Relaxed structures: MgZrNi2Bi2

Films of MgZrNi2Bi2 with (110) faces were cut to different thicknesses. Each has the bulk's composition, and bare surfaces. The in-plane lattice was held at the bulk's, and all atoms relaxed.

MgZrNi2Bi2 (I-42d), relaxed in r2SCAN+rVV10:
{"group": "I-42d", "cell": {"a": 6.195, "c": 12.385}, "sites": [["Bi", "8c", 0, 0, 0.2446], ["Mg", "4a", 0, 0, 0], ["Ni", "8d", 0.2354, 0.25, 0.625], ["Zr", "4b", 0, 0, 0.5]]}

The (110) surface of MgZrNi2Bi2 (I-42d), 4.4 Å film, relaxed in r2SCAN:
12
Lattice="7.6149 0.004 0 -2.5402 7.1787 0 0 0 15.3123" pbc="T T F"
Bi -0.078 5.323 6.216
Bi 5.124 1.853 6.355
Ni 2.482 0.84 6.671
Mg 2.702 3.557 6.747
Ni 5.06 4.648 6.874
Zr 5.011 7.125 6.884
Ni 1.253 4.646 8.438
Zr 1.204 7.123 8.428
Ni 6.29 0.842 8.641
Mg -1.106 3.555 8.566
Bi 1.316 1.851 8.957
Bi 3.729 5.325 9.097

The (110) surface of MgZrNi2Bi2 (I-42d), 4.4 Å film, relaxed in PBEsol:
12
Lattice="7.5744 0 0 -2.5304 7.1393 0 0 0 15.3123" pbc="T T F"
Bi -0.083 5.289 6.235
Bi 5.11 1.838 6.377
Ni 2.471 0.838 6.661
Mg 2.661 3.549 6.689
Ni 5.031 4.604 6.873
Zr 4.99 7.085 6.884
Ni 1.244 4.604 8.44
Zr 1.202 7.085 8.428
Mg -1.126 3.549 8.623
Ni 6.258 0.838 8.652
Bi 1.323 1.838 8.935
Bi 3.705 5.289 9.077

The (110) surface of MgZrNi2Bi2 (I-42d), 4.4 Å film, relaxed in r2SCAN+rVV10:
12
Lattice="7.5852 0.004 0 -2.5302 7.1508 0 0 0 15.3123" pbc="T T F"
Bi -0.073 5.295 6.224
Bi 5.107 1.849 6.363
Ni 2.479 0.836 6.667
Mg 2.674 3.555 6.716
Ni 5.042 4.621 6.867
Zr 4.993 7.099 6.877
Ni 1.249 4.619 8.445
Zr 1.2 7.097 8.435
Ni 6.271 0.838 8.645
Mg -1.119 3.553 8.597
Bi 1.314 1.847 8.949
Bi 3.72 5.297 9.088

The (110) surface of MgZrNi2Bi2 (I-42d), 6.6 Å film, relaxed in r2SCAN:
18
Lattice="7.6149 0.004 0 -2.5402 7.1787 0 0 0 17.4976" pbc="T T F"
Bi 5.103 1.803 6.332
Bi 0.036 5.329 6.35
Mg 2.611 3.557 6.632
Ni 2.522 0.812 6.723
Ni 5.123 4.596 6.728
Zr -2.512 7.13 6.662
Zr 3.724 0.061 8.749
Ni 6.281 0.893 8.661
Bi 1.147 1.882 8.749
Mg 6.326 3.607 8.749
Bi 3.736 5.437 8.749
Ni 1.254 4.552 8.836
Ni 2.615 0.943 10.775
Zr 2.592 3.581 10.836
Ni 4.992 4.41 10.769
Mg -2.483 7.121 10.866
Bi 5.142 1.781 11.148
Bi 0.002 5.358 11.166

The (110) surface of MgZrNi2Bi2 (I-42d), 6.6 Å film, relaxed in PBEsol:
18
Lattice="7.5744 0 0 -2.5304 7.1393 0 0 0 17.4976" pbc="T T F"
Bi 5.088 1.763 6.35
Bi 0.024 5.3 6.384
Mg 2.585 3.534 6.591
Ni 2.508 0.808 6.719
Ni 5.079 4.549 6.718
Zr -2.506 7.088 6.679
Zr 3.702 0.06 8.749
Ni 6.239 0.89 8.674
Bi 1.149 1.864 8.749
Mg 6.285 3.587 8.749
Bi 3.718 5.4 8.749
Ni 1.237 4.531 8.823
Ni 2.598 0.936 10.779
Zr 2.578 3.564 10.819
Ni 4.975 4.402 10.78
Mg -2.476 7.091 10.907
Bi 5.109 1.777 11.113
Bi 0.029 5.324 11.148

The (110) surface of MgZrNi2Bi2 (I-42d), 6.6 Å film, relaxed in r2SCAN+rVV10:
18
Lattice="7.5852 0.004 0 -2.5302 7.1508 0 0 0 17.4976" pbc="T T F"
Bi 5.083 1.787 6.331
Bi 0.044 5.301 6.37
Mg 2.593 3.552 6.612
Ni 2.512 0.814 6.721
Ni 5.099 4.57 6.73
Zr -2.504 7.102 6.656
Zr 3.708 0.062 8.749
Ni 6.256 0.893 8.656
Bi 1.146 1.872 8.749
Mg 6.301 3.593 8.749
Bi 3.724 5.414 8.749
Ni 1.246 4.533 8.842
Ni 2.6 0.937 10.777
Zr 2.582 3.57 10.841
Ni 4.978 4.399 10.767
Mg -2.485 7.098 10.886
Bi 5.131 1.769 11.127
Bi 0.011 5.34 11.167

The (110) surface of MgZrNi2Bi2 (I-42d), 8.7 Å film, relaxed in r2SCAN:
24
Lattice="7.6149 0.004 0 -2.5402 7.1787 0 0 0 19.683" pbc="T T F"
Bi 5.122 1.796 6.348
Bi 0.04 5.318 6.315
Ni 2.536 0.813 6.717
Mg 2.622 3.593 6.655
Ni 5.129 4.592 6.724
Zr 5.09 7.118 6.697
Zr 3.743 0.022 8.674
Ni 6.309 0.839 8.688
Bi 1.182 1.882 8.742
Mg -1.262 3.6 8.686
Ni 1.241 4.574 8.804
Bi 3.774 5.363 8.795
Ni 2.511 0.984 10.879
Bi 5.044 1.773 10.888
Bi -0.088 5.472 10.941
Mg 0.008 0.011 10.997
Zr 2.473 3.611 11.009
Ni 5.039 4.429 10.995
Mg 3.892 0.003 13.028
Ni 6.4 1.003 12.959
Zr 6.36 3.529 12.986
Ni 1.266 4.403 12.966
Bi 3.852 5.385 13.335
Bi 1.31 1.729 13.368

The (110) surface of MgZrNi2Bi2 (I-42d), 8.7 Å film, relaxed in PBEsol:
24
Lattice="7.5744 0 0 -2.5304 7.1393 0 0 0 19.683" pbc="T T F"
Bi 5.105 1.765 6.372
Bi 0.033 5.295 6.352
Mg 2.596 3.57 6.614
Ni 2.524 0.814 6.725
Ni 5.094 4.552 6.723
Zr -2.509 7.078 6.709
Zr 3.724 0.024 8.695
Ni 6.275 0.838 8.696
Bi 1.185 1.872 8.745
Mg -1.263 3.58 8.699
Ni 1.229 4.548 8.799
Bi 3.749 5.329 8.791
Ni 2.494 0.979 10.884
Bi 5.014 1.76 10.892
Bi -0.08 5.441 10.938
Mg 0.002 0.01 10.984
Zr 2.459 3.594 10.988
Ni 5.01 4.408 10.987
Ni 6.359 0.982 12.96
Zr -1.243 3.508 12.974
Ni 1.259 4.384 12.958
Mg 3.862 0 13.069
Bi 1.298 1.725 13.331
Bi 3.839 5.335 13.311

The (110) surface of MgZrNi2Bi2 (I-42d), 8.7 Å film, relaxed in r2SCAN+rVV10:
24
Lattice="7.5852 0.004 0 -2.5302 7.1508 0 0 0 19.683" pbc="T T F"
Bi 0.043 5.294 6.33
Bi 5.104 1.788 6.358
Mg 2.604 3.583 6.642
Ni 2.527 0.813 6.72
Ni 5.109 4.567 6.73
Zr 5.071 7.092 6.695
Zr 3.729 0.024 8.681
Ni 6.286 0.839 8.693
Bi 1.178 1.876 8.743
Mg -1.259 3.586 8.697
Ni 1.235 4.555 8.807
Bi 3.761 5.34 8.795
Ni 2.5 0.98 10.876
Bi 5.026 1.765 10.888
Bi -0.087 5.451 10.94
Mg 0.006 0.01 10.986
Zr 2.464 3.599 11.002
Ni 5.021 4.414 10.99
Mg 3.87 0.007 13.041
Ni 6.375 0.991 12.953
Zr 6.336 3.516 12.988
Ni 1.262 4.389 12.963
Bi 3.839 5.363 13.325
Bi 1.308 1.718 13.353

The (110) surface of MgZrNi2Bi2 (I-42d), 10.9 Å film, relaxed in r2SCAN:
30
Lattice="7.6149 0.004 0 -2.5402 7.1787 0 0 0 21.8683" pbc="T T F"
Bi 5.158 1.797 6.327
Bi 0.058 5.313 6.312
Mg 2.64 3.58 6.636
Ni 2.562 0.806 6.708
Ni 5.149 4.579 6.721
Zr -2.5 7.107 6.671
Zr 3.767 0.04 8.678
Ni 6.322 0.854 8.664
Bi 1.192 1.885 8.721
Mg 6.337 3.599 8.718
Ni 1.246 4.575 8.802
Bi 3.78 5.38 8.767
Mg 7.59 0.022 10.934
Ni 2.537 0.992 10.871
Bi 5.101 1.78 10.934
Zr 2.489 3.625 10.934
Bi -0.105 5.458 10.934
Ni 4.987 4.46 10.997
Bi 1.267 1.822 13.101
Ni 1.178 4.48 13.066
Bi 3.696 5.43 13.147
Mg 3.8 0.007 13.151
Ni 6.382 0.939 13.204
Zr 6.296 3.619 13.19
Ni 2.479 0.8 15.147
Mg 2.583 3.498 15.232
Ni 5.171 4.499 15.161
Zr -2.459 7.165 15.197
Bi 5.104 1.721 15.541
Bi 0.087 5.353 15.556

The (110) surface of MgZrNi2Bi2 (I-42d), 10.9 Å film, relaxed in PBEsol:
30
Lattice="7.5744 0 0 -2.5304 7.1393 0 0 0 21.8683" pbc="T T F"
Bi 0.05 5.291 6.348
Bi 5.139 1.772 6.352
Mg 2.615 3.555 6.611
Ni 2.547 0.808 6.721
Ni 5.114 4.542 6.723
Zr -2.489 7.072 6.691
Zr 3.747 0.039 8.697
Ni 6.286 0.852 8.675
Bi 1.193 1.873 8.733
Mg 6.297 3.576 8.725
Ni 1.235 4.549 8.803
Bi 3.756 5.346 8.773
Mg 7.55 0.017 10.934
Ni 2.525 0.981 10.877
Bi 5.073 1.767 10.934
Zr 2.476 3.602 10.934
Bi -0.099 5.422 10.934
Ni 4.963 4.432 10.991
Mg 3.777 0.009 13.143
Bi 1.26 1.813 13.095
Ni 1.169 4.456 13.065
Bi 3.677 5.389 13.135
Ni 6.34 0.93 13.193
Zr 6.259 3.594 13.171
Ni 2.471 0.801 15.146
Ni 5.133 4.469 15.147
Zr -2.453 7.123 15.178
Mg 2.567 3.486 15.257
Bi 5.09 1.703 15.516
Bi 0.073 5.325 15.52

The (110) surface of MgZrNi2Bi2 (I-42d), 10.9 Å film, relaxed in r2SCAN+rVV10:
30
Lattice="7.5852 0.004 0 -2.5302 7.1508 0 0 0 21.8683" pbc="T T F"
Bi 5.139 1.791 6.342
Bi 0.06 5.289 6.331
Mg 2.623 3.569 6.63
Ni 2.552 0.805 6.715
Ni 5.129 4.554 6.731
Zr -2.491 7.081 6.676
Zr 3.753 0.04 8.687
Ni 6.298 0.852 8.674
Bi 1.188 1.878 8.728
Mg 6.311 3.584 8.729
Ni 1.239 4.557 8.808
Bi 3.767 5.357 8.772
Mg 7.56 0.022 10.934
Ni 2.526 0.986 10.873
Bi 5.082 1.772 10.934
Zr 2.48 3.611 10.934
Bi -0.105 5.437 10.934
Ni 4.969 4.444 10.995
Mg 3.785 0.009 13.139
Bi 1.264 1.815 13.096
Ni 1.174 4.464 13.06
Bi 3.682 5.408 13.14
Ni 6.356 0.934 13.194
Zr 6.271 3.604 13.181
Ni 2.476 0.799 15.138
Mg 2.567 3.49 15.238
Ni 5.149 4.481 15.153
Zr -2.451 7.137 15.192
Bi 5.084 1.712 15.527
Bi 0.09 5.332 15.537
